Relaxed structures: WNbS4

Superlattices of WNbS4 and WNbSe4 were built with (0001) interfaces. Each has n planes of S and then n of Se, and n was varied. Each stands free: its atoms and lattice relaxed, so the two kinds of layer share one in-plane lattice. The two pure crystals are given unstrained, in the same structure.

WNbSe2S2 (P-6m2), 2 + 2 superlattice, relaxed in r2SCAN+D3(BJ) (VASP):
{"group": "P-6m2", "cell": {"a": 3.315, "c": 12.538}, "sites": [["Nb", "1e", "2/3", "1/3", 0], ["S", "2h", "1/3", "2/3", 0.1241], ["Se", "2i", "2/3", "1/3", 0.3677], ["W", "1d", "1/3", "2/3", 0.5]]}

WNbSe2S2 (P-6m2), 2 + 2 superlattice, relaxed in rev-vdW-DF2 (VASP):
{"group": "P-6m2", "cell": {"a": 3.313, "c": 12.529}, "sites": [["Nb", "1e", "2/3", "1/3", 0], ["S", "2h", "1/3", "2/3", 0.1254], ["Se", "2i", "2/3", "1/3", 0.3657], ["W", "1d", "1/3", "2/3", 0.5]]}

WNbSe2S2 (P3m1), 4 + 4 superlattice, relaxed in r2SCAN+D3(BJ) (VASP):
{"group": "P3m1", "cell": {"a": 3.308, "c": 25.184}, "sites": [["Nb", "1a", 0, 0, 0.5036], ["Nb", "1a", 0, 0, 0.9963], ["S", "1a", 0, 0, 0.6944], ["S", "1a", 0, 0, 0.8146], ["S", "1c", "2/3", "1/3", 0.0581], ["S", "1c", "2/3", "1/3", 0.9344], ["Se", "1a", 0, 0, 0.1796], ["Se", "1a", 0, 0, 0.3115], ["Se", "1c", "2/3", "1/3", 0.4356], ["Se", "1c", "2/3", "1/3", 0.5717], ["W", "1c", "2/3", "1/3", 0.2456], ["W", "1c", "2/3", "1/3", 0.7545]]}

WNbSe2S2 (P3m1), 4 + 4 superlattice, relaxed in rev-vdW-DF2 (VASP):
{"group": "P3m1", "cell": {"a": 3.305, "c": 25.191}, "sites": [["Nb", "1a", 0, 0, 0.5036], ["Nb", "1a", 0, 0, 0.9963], ["S", "1a", 0, 0, 0.694], ["S", "1a", 0, 0, 0.8155], ["S", "1c", "2/3", "1/3", 0.0587], ["S", "1c", "2/3", "1/3", 0.9339], ["Se", "1a", 0, 0, 0.1784], ["Se", "1a", 0, 0, 0.3122], ["Se", "1c", "2/3", "1/3", 0.4347], ["Se", "1c", "2/3", "1/3", 0.5726], ["W", "1c", "2/3", "1/3", 0.2454], ["W", "1c", "2/3", "1/3", 0.7548]]}

WNbSe4 (P-6m2), relaxed in r2SCAN+D3(BJ) (VASP):
{"group": "P-6m2", "cell": {"a": 3.376, "c": 12.918}, "sites": [["Nb", "1e", "2/3", "1/3", 0], ["Se", "2h", "1/3", "2/3", 0.1307], ["Se", "2i", "2/3", "1/3", 0.3733], ["W", "1d", "1/3", "2/3", 0.5]]}
